Relaxed structures: Mg2Zn2Se3Te

In Mg2Zn2Se3Te, one Se atom in 12 (next to 1 Mg and 3 Zn) was replaced by P, S or Sb. All runs used one cell of 32 atoms, in which the atoms and the lattice relaxed.

Mg2Zn2Se3Te (Cm), relaxed in r2SCAN:
{"group": "Cm", "cell": {"a": 13.821, "b": 4.194, "c": 7.29, "beta": 99.65}, "sites": [["Mg", "2a", 0.0103, 0, 0.9997], ["Mg", "2a", 0.2489, 0.5, 0.2722], ["Se", "2a", 0.061, 0.5, 0.2006], ["Se", "2a", 0.0617, 0, 0.6711], ["Se", "2a", 0.3182, 0, 0.4471], ["Te", "2a", 0.3066, 0.5, 0.9271], ["Zn", "2a", 0.2432, 0, 0.7299], ["Zn", "2a", 0.4999, 0, 0.5023]]}

P substituting for Se (next to 1 Mg and 3 Zn) in Mg2Zn2Se3Te (Cm), 1 in 12, relaxed in r2SCAN:
32
Lattice="-6.9409 -6.1648 -0.0454 -5.7252 2.0544 -7.3029 8.1417 -2.0387 -7.1967" pbc="T T T"
Se -3.922 -4.092 -13.073
Mg -1.426 -4.105 -12.545
Se -0.63 -2.047 -11.269
Zn -5.087 -4.27 -10.84
Zn 1.837 -1.879 -10.781
Se -4.478 -2.072 -9.673
P -4.478 -6.153 -9.625
Se 2.468 -4.07 -9.619
Zn -2.215 -6.147 -9.337
Zn -8.975 -4.12 -9.346
Zn -2.062 -2.053 -9.298
Te -1.364 -4.114 -7.795
Te -8.309 -2.053 -7.835
Te -1.383 -0.003 -7.773
Te 5.572 -2.008 -7.737
Mg -5.542 -6.162 -7.359
Mg -12.496 -4.109 -7.344
Mg 1.376 -4.098 -7.254
Mg -5.561 -2.053 -7.305
Se -5.126 -4.109 -5.822
Se 1.805 -2.041 -5.77
Se -5.14 -0.001 -5.821
Mg -2.621 -4.109 -5.315
Mg 4.309 -2.047 -5.254
Mg -2.643 0.016 -5.295
Se -1.835 -6.154 -4.02
Se -8.77 -4.108 -4.046
Se -1.844 -2.048 -4.015
Zn -6.329 -4.091 -3.661
Zn 0.606 -2.067 -3.61
Se -5.677 -6.162 -2.412
Zn -3.264 -2.036 -2.022

P substituting for Se (next to 1 Mg and 3 Zn) in Mg2Zn2Se3Te (Cm), 1 in 12, relaxed in PBEsol (doubtful: it relaxed to a cell whose proportions differ from the given one's by over 8%):
32
Lattice="-6.9027 -6.1263 -0.0562 -5.7053 2.0417 -7.289 8.0878 -2.0287 -7.1638" pbc="T T T"
Se -3.937 -4.067 -13.029
Mg -1.444 -4.083 -12.507
Se -0.629 -2.038 -11.227
Zn -5.077 -4.236 -10.81
Zn 1.812 -1.878 -10.741
Se -4.463 -2.062 -9.663
P -4.46 -6.117 -9.618
Se 2.448 -4.045 -9.6
Zn -2.208 -6.112 -9.311
Zn -8.937 -4.096 -9.332
Zn -2.063 -2.042 -9.273
Te -1.372 -4.092 -7.785
Te -8.286 -2.042 -7.828
Te -1.392 -0.005 -7.757
Te 5.526 -1.995 -7.714
Mg -5.519 -6.125 -7.357
Mg -12.437 -4.084 -7.346
Mg -5.542 -2.041 -7.301
Mg 1.361 -4.072 -7.24
Se -5.119 -4.087 -5.808
Se -5.135 -0.004 -5.8
Se 1.778 -2.027 -5.744
Mg -2.617 -4.081 -5.306
Mg -2.642 0.017 -5.279
Mg 4.278 -2.035 -5.231
Se -1.817 -6.114 -4.002
Se -8.717 -4.082 -4.033
Se -1.829 -2.036 -3.995
Zn -6.294 -4.067 -3.653
Zn 0.601 -2.053 -3.593
Se -5.642 -6.125 -2.422
Zn -3.246 -2.023 -2.019

S substituting for Se (next to 1 Mg and 3 Zn) in Mg2Zn2Se3Te (Cm), 1 in 12, relaxed in r2SCAN:
32
Lattice="-6.888 -6.2705 -0.0158 -5.6519 2.0902 -7.1803 8.1248 -2.0908 -7.1494" pbc="T T T"
Se -3.819 -4.191 -12.88
Mg -1.309 -4.167 -12.382
Se -0.561 -2.075 -11.118
Zn -5.012 -4.253 -10.7
Zn 1.878 -2.015 -10.688
S -4.392 -6.271 -9.54
Se 2.485 -4.162 -9.52
Se -4.395 -2.108 -9.533
Zn -2.059 -6.271 -9.129
Zn -8.854 -4.185 -9.123
Zn -1.967 -2.088 -9.105
Te -1.361 -4.199 -7.701
Te -8.221 -2.088 -7.707
Te 5.533 -2.074 -7.688
Te -1.309 -0.001 -7.695
Mg -5.456 -6.271 -7.269
Mg -12.403 -4.171 -7.202
Mg 1.365 -4.199 -7.163
Mg -5.5 -2.082 -7.167
Se -5.06 -4.198 -5.753
Se 1.823 -2.084 -5.752
Se -5.059 0.021 -5.724
Mg -2.556 -4.195 -5.214
Mg 4.322 -2.094 -5.209
Mg -2.548 0.004 -5.231
Se -1.798 -6.287 -3.956
Se -8.732 -4.176 -3.971
Se -1.824 -2.093 -3.969
Zn -6.286 -4.175 -3.588
Zn 0.614 -2.099 -3.58
Se -5.632 -6.272 -2.376
Zn -3.21 -2.088 -1.942

S substituting for Se (next to 1 Mg and 3 Zn) in Mg2Zn2Se3Te (Cm), 1 in 12, relaxed in PBEsol (doubtful: it relaxed to a cell whose proportions differ from the given one's by over 8%):
32
Lattice="-6.8476 -6.2368 -0.0215 -5.6248 2.079 -7.1671 8.0717 -2.0802 -7.1253" pbc="T T T"
Se -3.816 -4.169 -12.844
Mg -1.309 -4.144 -12.351
Se -0.556 -2.064 -11.079
Zn -4.986 -4.234 -10.673
Zn 1.864 -2.002 -10.655
S -4.368 -6.237 -9.532
Se 2.468 -4.139 -9.505
Se -4.372 -2.098 -9.524
Zn -2.057 -6.238 -9.111
Zn -8.809 -4.163 -9.111
Zn -1.962 -2.077 -9.086
Te -1.37 -4.178 -7.688
Te -8.186 -2.078 -7.702
Te 5.485 -2.062 -7.67
Te -1.313 -0.001 -7.683
Mg -5.424 -6.237 -7.265
Mg 1.352 -4.178 -7.151
Mg -12.335 -4.147 -7.202
Mg -5.469 -2.07 -7.16
Se -5.048 -4.177 -5.736
Se 1.794 -2.073 -5.731
Se -5.045 0.022 -5.707
Mg -2.548 -4.173 -5.199
Mg 4.289 -2.084 -5.189
Mg -2.537 0.005 -5.219
Se -8.677 -4.153 -3.955
Se -1.781 -6.255 -3.936
Se -1.809 -2.081 -3.949
Zn -6.25 -4.152 -3.579
Zn 0.61 -2.089 -3.566
Se -5.596 -6.239 -2.386
Zn -3.193 -2.076 -1.94

Sb substituting for Se (next to 1 Mg and 3 Zn) in Mg2Zn2Se3Te (Cm), 1 in 12, spin-polarized, relaxed in r2SCAN:
32
Lattice="-6.8804 -6.347 -0.0563 -5.6888 2.1171 -7.3147 8.0732 -2.1157 -7.2003" pbc="T T T"
Se -3.927 -4.198 -13.199
Mg -1.441 -4.26 -12.594
Se -0.675 -2.17 -11.345
Zn -5.101 -4.175 -10.99
Zn 1.796 -2.17 -10.937
Sb -4.527 -6.345 -9.687
Se 2.416 -4.262 -9.657
Se -4.45 -2.083 -9.716
Zn -8.889 -4.216 -9.332
Zn -2.018 -2.103 -9.296
Zn -1.852 -6.351 -9.104
Te -8.277 -2.126 -7.885
Te -1.324 0.007 -7.868
Te -1.379 -4.165 -7.795
Te 5.502 -2.177 -7.729
Mg -12.407 -4.247 -7.363
Mg -5.55 -2.139 -7.361
Mg 1.362 -4.187 -7.28
Mg -5.516 -6.346 -7.062
Se -5.062 -0.047 -5.933
Se -5.118 -4.169 -5.792
Se 1.802 -2.157 -5.72
Mg -2.605 -4.185 -5.301
Mg -2.572 -0.007 -5.341
Mg 4.316 -2.126 -5.218
Se -1.882 -6.304 -4.086
Se -8.764 -4.243 -4.078
Se -1.844 -2.091 -4.034
Zn -6.305 -4.238 -3.617
Zn 0.589 -2.108 -3.558
Se -5.646 -6.347 -2.428
Zn -3.232 -2.141 -2.005

Sb substituting for Se (next to 1 Mg and 3 Zn) in Mg2Zn2Se3Te (Cm), 1 in 12, spin-polarized, relaxed in PBEsol (doubtful: it relaxed to a cell whose proportions differ from the given one's by over 8%):
32
Lattice="-6.8355 -6.3191 -0.0572 -5.651 2.1057 -7.2947 8.0141 -2.1007 -7.1753" pbc="T T T"
Se -3.927 -4.174 -13.154
Mg -1.446 -4.239 -12.551
Se -0.662 -2.16 -11.299
Zn -5.058 -4.157 -10.946
Zn 1.787 -2.156 -10.892
Sb -4.495 -6.316 -9.65
Se -4.418 -2.076 -9.698
Se 2.398 -4.237 -9.64
Zn -8.832 -4.195 -9.306
Zn -2.005 -2.092 -9.27
Zn -1.857 -6.315 -9.095
Te -8.235 -2.115 -7.868
Te -1.328 0.008 -7.857
Te -1.382 -4.144 -7.782
Te 5.444 -2.159 -7.716
Mg -12.326 -4.23 -7.347
Mg 1.355 -4.158 -7.267
Mg -5.512 -2.133 -7.348
Mg -5.478 -6.323 -7.048
Se -5.042 -0.048 -5.908
Se -5.099 -4.15 -5.77
Se 1.779 -2.15 -5.688
Mg -2.589 -4.166 -5.285
Mg -2.554 -0.007 -5.325
Mg 4.291 -2.111 -5.195
Se -1.858 -6.273 -4.058
Se -8.693 -4.225 -4.064
Se -1.825 -2.082 -4.011
Zn -6.26 -4.223 -3.603
Zn 0.587 -2.096 -3.538
Se -5.607 -6.318 -2.429
Zn -3.211 -2.131 -2.002
